TaW2Ru2 (I4/mmm)

TaW2Ru2 was modelled from TaW2Mo2 (I4/mmm; itself made from Mo by substitution) by replacing Mo by Ru.

Method
We optimised the atoms and lattice with plane-wave r2SCAN, keeping the symmetry. For comparison we relaxed it with PBEsol.

Computing times, on virtual CPUs of a shared AMD EPYC server
Method | k-points | One run
r2SCAN | 11×11×11 | 58 s on 1 CPU
PBEsol | 11×11×11 | 35 s on 1 CPU
r2SCAN+SOC | 11×11×11 | 2 min on 1 CPU
HSE06 | 9×9×9 | 48 s on 6 CPUs
PBEsol+DMFT (w2dynamics) | 12×12×12 | not given
One run is the wall time to compute the 5-atom cell from scratch, at fixed geometry with those k-points, plus any analysis of its bands, orbitals and charges, which differs between methods. DMFT's k-points and times are for primitive cells, which can have fewer atoms, and one run covers its bands and all the iterations of its loop.

A machine-learned potential finds that this structure, once disturbed, distorts and gains at least 16 meV per atom. The plasma energy is the unscreened one, from the bands' slopes on the Fermi surface, which was sampled on a fine grid of its own, and not on the k-mesh. It is not the plasmon's energy, which is shifted by transitions between bands. Among metals that have been measured, Drude fits to optical data mostly come within 10% of such values for simple and noble metals. They are up to about 40% lower for transition metals and their compounds, and lower still for strongly correlated ones. The mean over directions is a root mean square, and can be far from the value in any one direction: here the values in the basal plane and along c differ by a factor of up to 1.8. Spin-orbit coupling can matter with Ta and W: in tests on metals with 5d elements, it lowered the plasma energy by 5% typically and 17% at most. The product ρλ of resistivity and mean free path follows from the Fermi surface alone, which was sampled on a fine grid of its own, and not on the k-mesh. It assumes one mean free path λ for all electrons, and gives neither ρ nor λ by itself. The smaller it is, the less resistivity a thin film's or wire's surfaces add. As a guide to real films it is rough: among metals that have been measured, fits to resistivity against thickness match it for some, and are larger for most, at times tenfold. The mean over directions is a harmonic one, and can be far from the value in any one direction: here the values in the basal plane and along c differ by a factor of up to 2.6. Spin-orbit coupling can matter with Ta and W: in tests on W and Pt, it raised ρλ by 10 to 25%.

Structure
The crystal is tetragonal (I4/mmm). Its primitive cell in POSCAR format:
TaW2Ru2
1.0
0 -3.1214 0
-3.1214 0 0
1.5607 -1.5607 -8.0452
Ru Ta W
2 1 2
Direct
0.8092 0.1908 0.3817
0.1908 0.8092 0.6183
0 0 0
0.6053 0.3947 0.7893
0.3947 0.6053 0.2107

Stability
At 0 K, PBEsol finds no imaginary vibration at the zone centre, though the machine-learned potential MACE-MPA-0 finds it unstable, with imaginary vibration in a supercell of 80 atoms (down to 87i cm⁻¹). In r2SCAN it is unstable against its elements.

Properties
Formation energy (eV/atom): r2SCAN gives 0.109, PBEsol gives 0.132
Volume per atom (Å³): r2SCAN gives 15.68, PBEsol gives 15.42
Drude plasma energy (mean over directions), in eV: r2SCAN gives 4.30, PBEsol gives 4.19
Resistivity times mean free path, ρλ (mean over directions), in 10⁻¹⁶ Ω m²: r2SCAN gives 9.89, PBEsol gives 9.10

It has no band gap in r2SCAN, and the states at the Fermi level are mainly Ru d and W d. It has none in HSE06 either. Dynamical mean-field theory (PBEsol+DMFT in w2dynamics; U = 4.7 eV and J = 0.62 eV on Ru d) describes the paramagnet at 600 K. Such results depend on U and J. The paramagnet is a Fermi liquid. It has a mass enhancement of 1.2 and no large unscreened d moment.